Relaxed structures: K2SrTa2O7

One point defect at a time was put into K2SrTa2O7: O vacancy (site 1 of 3); O vacancy (site 3 of 3). The perfect cell has 24 atoms. Its lattice was held, and the atoms relaxed.

K2SrTa2O7 (I4/mmm), relaxed in r2SCAN (VASP):
{"group": "I4/mmm", "cell": {"a": 3.984, "c": 21.801}, "sites": [["K", "4e", 0, 0, 0.1933], ["O", "2b", 0, 0, 0.5], ["O", "4e", 0, 0, 0.318], ["O", "8g", 0, 0.5, 0.0878], ["Sr", "2a", 0, 0, 0], ["Ta", "4e", 0, 0, 0.4033]]}

A neutral O vacancy (site 1 of 3) in K2SrTa2O7 (I4/mmm), 24-atom cell, spin-polarized, relaxed in r2SCAN (VASP):
{"group": "Cmmm", "cell": {"a": 5.635, "b": 21.801, "c": 5.635}, "sites": [["K", "4i", 0, 0.1911, 0], ["K", "4j", 0, 0.3064, 0.5], ["O", "2d", 0, 0, 0.5], ["O", "4i", 0, 0.315, 0], ["O", "4j", 0, 0.1804, 0.5], ["O", "16r", 0.2464, 0.415, 0.2463], ["Sr", "2a", 0, 0, 0], ["Sr", "2c", 0, 0.5, 0.5], ["Ta", "4i", 0, 0.3993, 0], ["Ta", "4j", 0, 0.0947, 0.5]]}

A neutral O vacancy (site 1 of 3) in K2SrTa2O7 (I4/mmm), 24-atom cell, spin-polarized, relaxed in PBEsol (VASP):
{"group": "Cmmm", "cell": {"a": 5.623, "b": 21.719, "c": 5.623}, "sites": [["K", "4i", 0, 0.191, 0], ["K", "4j", 0, 0.3067, 0.5], ["O", "2d", 0, 0, 0.5], ["O", "4i", 0, 0.3153, 0], ["O", "4j", 0, 0.1809, 0.5], ["O", "16r", 0.2469, 0.4149, 0.2468], ["Sr", "2a", 0, 0, 0], ["Sr", "2c", 0, 0.5, 0.5], ["Ta", "4i", 0, 0.4001, 0], ["Ta", "4j", 0, 0.0947, 0.5]]}

A neutral O vacancy (site 3 of 3) in K2SrTa2O7 (I4/mmm), 24-atom cell, spin-polarized, relaxed in r2SCAN (VASP):
23
Lattice="-3.9845 3.9845 0 -3.9845 -3.9845 0 1.9922 1.9922 10.9003" pbc="T T T"
O -5.811 1.986 0.021
O -2.158 1.998 0.021
O -3.984 -1.992 1.803
O -5.977 0 1.934
O -1.992 0 1.934
Ta -5.965 1.991 2.1
Ta -2.004 1.994 2.1
O -5.894 1.987 3.951
O -2.075 1.998 3.951
K -3.974 -0.03 4.237
K -0.01 0.03 4.237
K -5.962 1.971 6.699
K -2.007 2.013 6.699
O -3.912 -0.014 6.941
O -0.072 0.014 6.941
Ta -3.983 -0.002 8.796
Ta -0.001 0.002 8.796
O -1.992 3.984 8.877
O -3.984 1.992 8.993
O 0 1.992 9.014
O -1.992 0 9.103
Sr -1.993 2.018 10.874
Sr -1.991 5.951 10.874

A neutral O vacancy (site 3 of 3) in K2SrTa2O7 (I4/mmm), 24-atom cell, spin-polarized, relaxed in PBEsol (VASP):
23
Lattice="-3.9759 3.9759 0 -3.9759 -3.9759 0 1.988 1.988 10.8596" pbc="T T T"
O -5.758 1.989 0.025
O -2.194 1.987 0.025
O -3.976 -1.988 1.788
O -5.964 0 1.909
O -1.988 0 1.923
Ta -1.989 -1.99 2.084
Ta -1.987 1.99 2.084
O -5.88 1.976 3.94
O -2.072 2 3.94
K -3.961 -0.016 4.206
K -0.014 0.016 4.206
K -5.952 1.964 6.672
K -2 2.012 6.672
O -3.883 -0.009 6.914
O -0.093 0.009 6.914
Ta -3.973 -0.002 8.771
Ta -0.003 0.002 8.771
O -1.988 3.976 8.824
O -3.976 1.988 8.979
O 0 1.988 8.988
O -1.988 0 9.109
Sr -1.988 2.028 10.835
Sr -1.988 5.924 10.835
